Relaxed structures: LaPd3S4

One point defect at a time was put into LaPd3S4: S-on-Pd antisite; B interstitial. The perfect cell has 32 atoms. Its lattice was held, and the atoms relaxed.

LaPd3S4 (Pm-3n), relaxed in SG4 (VASP):
{"group": "Pm-3n", "cell": {"a": 6.664}, "sites": [["La", "2a", 0, 0, 0], ["Pd", "6d", 0, 0.25, 0.5], ["S", "8e", 0.25, 0.25, 0.25]]}

A neutral S-on-Pd antisite in LaPd3S4 (Pm-3n), 32-atom cell, relaxed in r2SCAN (VASP):
{"group": "I-42m", "cell": {"a": 9.565, "c": 13.527}, "sites": [["La", "8i", 0.2481, 0.2481, 0.6261], ["Pd", "2b", 0, 0, 0.5], ["Pd", "4e", 0, 0, 0.2538], ["Pd", "16j", 0.1249, 0.3748, 0.8749], ["S", "2a", 0, 0, 0], ["S", "8f", 0, 0.2534, 0], ["S", "8g", 0, 0.2503, 0.5], ["S", "16j", 0.0014, 0.2496, 0.2498]]}

A neutral S-on-Pd antisite in LaPd3S4 (Pm-3n), 32-atom cell, relaxed in PBEsol (VASP):
{"group": "I-42m", "cell": {"a": 9.445, "c": 13.357}, "sites": [["La", "8i", 0.2477, 0.2477, 0.6261], ["Pd", "2b", 0, 0, 0.5], ["Pd", "4e", 0, 0, 0.255], ["Pd", "16j", 0.1248, 0.3746, 0.8749], ["S", "2a", 0, 0, 0], ["S", "8f", 0, 0.2527, 0], ["S", "8g", 0, 0.2505, 0.5], ["S", "16j", 0.0016, 0.2495, 0.2499]]}

A neutral S-on-Pd antisite in LaPd3S4 (Pm-3n), 32-atom cell, relaxed in SG4 (VASP):
{"group": "I-42m", "cell": {"a": 9.424, "c": 13.328}, "sites": [["La", "8i", 0.2477, 0.2477, 0.6261], ["Pd", "2b", 0, 0, 0.5], ["Pd", "4e", 0, 0, 0.2551], ["Pd", "16j", 0.1248, 0.3744, 0.8749], ["S", "2a", 0, 0, 0], ["S", "8f", 0, 0.2519, 0], ["S", "8g", 0, 0.2506, 0.5], ["S", "16j", 0.0017, 0.2495, 0.25]]}

A neutral B interstitial in LaPd3S4 (Pm-3n), 32-atom cell, relaxed in r2SCAN (VASP):
33
Lattice="0 -6.7635 6.7635 6.7635 0 6.7635 -6.7635 0 6.7635" pbc="T T T"
B 2.406 -0.953 3.382
Pd -1.656 -0.114 3.382
S 1.814 -1.81 4.988
Pd 0.033 -3.499 5.067
S -1.636 -1.804 5.089
Pd -3.313 -1.832 6.764
Pd 3.45 -1.832 6.763
La 0.066 -0.088 6.804
S 1.753 -5.002 8.219
Pd 0.058 -3.403 8.259
S -1.54 -5.199 8.432
S -1.679 -1.821 8.41
S 1.768 -1.759 8.439
S 5.127 -1.804 8.438
S -4.949 -1.81 8.539
Pd 1.111 -6.182 10.145
La -3.16 -3.61 10.145
La 3.406 -3.54 10.145
Pd -2.336 -0.22 10.145
Pd 1.831 -0.094 10.145
S -4.996 -5.171 11.789
S -1.54 -5.199 11.858
S 5.082 -5.188 11.85
S -1.679 -1.821 11.88
S 1.768 -1.759 11.852
Pd 0.058 -3.403 12.031
S 1.754 -5.002 12.072
Pd -3.283 -5.104 13.433
La 0.066 -0.088 13.487
Pd 3.48 -5.104 13.621
S -1.682 -5.188 15.204
Pd 0.033 -3.499 15.223
S 1.768 -5.171 15.265

A neutral B interstitial in LaPd3S4 (Pm-3n), 32-atom cell, relaxed in PBEsol (VASP):
33
Lattice="0 -6.6785 6.6785 6.6785 0 6.6785 -6.6785 0 6.6785" pbc="T T T"
B 2.42 -0.91 3.339
Pd -1.689 -0.108 3.339
S 1.79 -1.774 4.931
Pd 0.038 -3.452 5.004
S -1.626 -1.783 5.026
Pd -3.285 -1.817 6.681
Pd 3.393 -1.817 6.676
La 0.071 -0.096 6.708
S 1.721 -4.946 8.128
Pd 0.054 -3.359 8.146
S -1.528 -5.13 8.324
S -1.66 -1.792 8.304
S 5.052 -1.783 8.331
S 1.751 -1.746 8.338
S -4.889 -1.774 8.426
Pd 1.041 -6.123 10.018
La -3.142 -3.548 10.018
La 3.362 -3.504 10.018
Pd -2.21 -0.198 10.018
Pd 1.846 -0.094 10.018
S -4.931 -5.103 11.649
S -1.528 -5.13 11.712
S 5.026 -5.142 11.688
S -1.66 -1.792 11.731
S 1.751 -1.746 11.697
S 1.721 -4.946 11.908
Pd 0.054 -3.359 11.89
Pd -3.243 -5.037 13.278
La 0.071 -0.096 13.328
Pd 3.436 -5.037 13.436
S -1.653 -5.142 15.026
Pd 0.038 -3.452 15.032
S 1.747 -5.103 15.065

A neutral B interstitial in LaPd3S4 (Pm-3n), 32-atom cell, relaxed in SG4 (VASP):
33
Lattice="0 -6.6638 6.6638 6.6638 0 6.6638 -6.6638 0 6.6638" pbc="T T T"
B 2.407 -0.902 3.332
Pd -1.7 -0.115 3.332
S 1.782 -1.766 4.918
Pd 0.04 -3.444 4.993
S -1.626 -1.782 5.018
Pd -3.28 -1.816 6.67
Pd 3.384 -1.816 6.658
La 0.071 -0.097 6.692
S 1.722 -4.938 8.105
Pd 0.056 -3.354 8.135
S -1.521 -5.122 8.312
S -1.656 -1.786 8.29
S 5.038 -1.782 8.31
S 1.748 -1.743 8.32
S -4.881 -1.766 8.41
Pd 1.024 -6.098 9.996
La -3.138 -3.534 9.996
La 3.353 -3.5 9.996
Pd -2.209 -0.192 9.996
Pd 1.846 -0.093 9.996
S -4.918 -5.091 11.625
S -1.521 -5.122 11.68
S 5.019 -5.131 11.662
S -1.656 -1.786 11.702
S 1.748 -1.743 11.671
S 1.722 -4.938 11.886
Pd 0.056 -3.354 11.857
Pd -3.229 -5.024 13.246
La 0.071 -0.097 13.299
Pd 3.435 -5.024 13.41
S -1.645 -5.131 14.994
S 1.746 -5.091 15.03
Pd 0.04 -3.444 14.998
